Relaxed structures: SrBPO5

One point defect at a time was put into SrBPO5: O vacancy (next to 1 P); O vacancy (next to 1 B and 1 P). The perfect cell has 24 atoms. Its lattice was held, and the atoms relaxed.

SrBPO5 (P3121), relaxed in HSE06:
{"group": "P3_121", "cell": {"a": 6.878, "c": 6.831}, "sites": [["B", "3b", 0, 0.0985, "1/6"], ["O", "3a", 0, 0.0434, "2/3"], ["O", "6c", 0.1385, 0.5532, 0.523], ["O", "6c", 0.1482, 0.8129, 0.7952], ["P", "3a", 0, 0.597, "2/3"], ["Sr", "3b", 0, 0.6075, "1/6"]]}

SrBPO5 (P3121), relaxed in PBEsol:
{"group": "P3_121", "cell": {"a": 6.849, "c": 6.813}, "sites": [["B", "3a", 0, 0.9004, "2/3"], ["O", "3b", 0, 0.9551, "1/6"], ["O", "6c", 0.1382, 0.5889, 0.3139], ["O", "6c", 0.1515, 0.3389, 0.0381], ["P", "3b", 0, 0.4063, "1/6"], ["Sr", "3a", 0, 0.3925, "2/3"]]}

SrBPO5 (P3121), relaxed in r2SCAN:
{"group": "P3_121", "cell": {"a": 6.863, "c": 6.824}, "sites": [["B", "3a", 0, 0.9013, "2/3"], ["O", "3b", 0, 0.9557, "1/6"], ["O", "6c", 0.1381, 0.5869, 0.3119], ["O", "6c", 0.1498, 0.3373, 0.0387], ["P", "3b", 0, 0.4048, "1/6"], ["Sr", "3a", 0, 0.3936, "2/3"]]}

A neutral O vacancy (next to 1 P) in SrBPO5 (P3121), 24-atom cell, relaxed in HSE06:
23
Lattice="0 0 6.8311 6.8778 0 0 3.4389 5.9564 0" pbc="T T T"
B 0.388 0.573 0.064
O 6.724 1.961 0.125
O 4.376 2.64 0.157
P 5.563 2.568 1.133
O 3.825 5.908 1.354
O 5.302 1.228 2.062
Sr 2.837 0.052 2.223
B 6.256 0.126 2.353
O 2.32 2.461 2.387
O 8.727 4.871 2.397
P 8.88 3.595 3.317
O 6.847 0.308 3.644
O 7.683 3.418 4.203
O 3.231 3.914 4.264
O 3.576 0.711 4.649
B 3.713 5.3 4.643
Sr 5.481 2.284 4.665
O 5.203 5.019 4.749
P 6.194 5.882 5.632
O 10.058 5.693 5.914
O 1.817 0.878 6.468
O 6.936 5.054 6.643
Sr 2.059 3.525 6.783

A neutral O vacancy (next to 1 P) in SrBPO5 (P3121), 24-atom cell, relaxed in PBEsol:
23
Lattice="0 0 6.8134 6.8493 0 0 3.4247 5.9317 0" pbc="T T T"
B 0.401 0.574 0.075
O 6.697 1.967 0.104
O 4.342 2.663 0.139
P 5.535 2.592 1.126
O 3.846 5.919 1.387
O 5.26 1.237 2.058
Sr 2.848 0.032 2.219
B 6.228 0.142 2.359
O 2.293 2.415 2.365
O 8.692 4.843 2.356
P 8.83 3.564 3.297
O 6.775 0.319 3.673
O 7.622 3.412 4.191
O 3.219 3.873 4.255
O 3.603 0.695 4.618
B 3.688 5.268 4.646
Sr 5.445 2.3 4.65
O 5.19 4.991 4.711
P 6.189 5.85 5.609
O 10.027 5.631 5.938
O 1.826 0.892 6.441
O 6.915 5.013 6.641
Sr 2.036 3.493 6.762

A neutral O vacancy (next to 1 P) in SrBPO5 (P3121), 24-atom cell, relaxed in r2SCAN:
23
Lattice="0 0 6.8235 6.8633 0 0 3.4316 5.9438 0" pbc="T T T"
B 0.377 0.587 0.045
O 6.718 1.985 0.141
O 4.359 2.648 0.16
P 5.541 2.579 1.147
O 3.791 5.864 1.311
O 5.284 1.225 2.065
Sr 2.804 0.028 2.235
B 6.243 0.117 2.334
O 2.294 2.438 2.386
O 8.69 4.856 2.41
P 8.855 3.574 3.325
O 6.892 0.297 3.598
O 7.67 3.402 4.235
O 3.236 3.893 4.256
O 3.582 0.699 4.637
B 3.718 5.29 4.624
Sr 5.476 2.27 4.659
O 5.204 4.985 4.773
P 6.194 5.873 5.637
O 10.012 5.727 5.865
O 1.814 0.893 6.452
O 6.938 5.063 6.666
Sr 2.055 3.532 6.782

A neutral O vacancy (next to 1 B and 1 P) in SrBPO5 (P3121), 24-atom cell, relaxed in HSE06:
23
Lattice="0 0 6.8311 6.8778 0 0 3.4389 5.9564 0" pbc="T T T"
B 6.986 0.622 0.013
O 4.629 2.475 0.081
Sr 8.858 3.65 0.125
P 5.858 2.1 0.893
O 3.414 5.564 1.04
O 6.574 3.284 1.519
O 5.395 1.169 2.148
Sr 2.756 0.035 2.26
B 9.664 5.891 2.308
O 2.467 2.546 2.497
O 8.605 4.89 2.69
O 0.356 0.033 3.32
P 8.871 3.557 3.504
O 7.704 3.239 4.393
Sr 5.348 2.327 4.509
O 3.179 3.962 4.484
B 3.75 5.365 4.605
O 3.257 0.954 4.684
O 5.133 5.04 5.065
O 6.464 0.197 5.572
P 2.619 0.146 5.778
O 1.596 1.011 6.662
O 7.001 5.444 6.734

A neutral O vacancy (next to 1 B and 1 P) in SrBPO5 (P3121), 24-atom cell, relaxed in PBEsol:
23
Lattice="0 0 6.8134 6.8493 0 0 3.4247 5.9317 0" pbc="T T T"
B 6.954 0.634 0
O 4.57 2.476 0.083
Sr 8.825 3.608 0.132
P 5.819 2.116 0.895
O 3.364 5.53 1.004
O 6.52 3.315 1.541
Sr 2.764 0.026 2.243
O 5.363 1.171 2.163
B 9.618 5.857 2.293
O 2.458 2.518 2.479
O 8.547 4.868 2.692
O 3.814 5.926 3.277
P 8.822 3.521 3.505
O 7.653 3.193 4.406
Sr 5.311 2.343 4.498
O 3.159 3.935 4.502
B 3.748 5.344 4.584
O 3.25 0.964 4.65
O 5.126 4.998 5.064
O 6.451 0.248 5.52
P 2.637 0.147 5.766
O 1.61 1.009 6.676
O 7.028 5.421 6.715

A neutral O vacancy (next to 1 B and 1 P) in SrBPO5 (P3121), 24-atom cell, relaxed in r2SCAN:
23
Lattice="0 0 6.8235 6.8633 0 0 3.4316 5.9438 0" pbc="T T T"
O 4.629 2.532 0.018
B 7.007 0.621 0.051
Sr 8.925 3.656 0.088
P 5.804 2.13 0.901
O 3.497 5.59 1.126
O 6.419 3.286 1.686
O 5.26 1.122 2.068
Sr 6.133 5.92 2.263
B 9.598 5.906 2.324
O 2.425 2.493 2.459
O 8.58 4.846 2.656
O 0.222 0.185 3.403
P 8.874 3.521 3.477
Sr 5.421 2.302 4.428
O 7.752 3.224 4.436
O 3.244 3.94 4.392
B 3.728 5.366 4.61
O 3.323 0.961 4.679
O 5.149 5.067 4.979
P 2.648 0.148 5.749
O 6.435 0.092 5.665
O 1.615 1.026 6.622
O 6.976 5.381 6.719
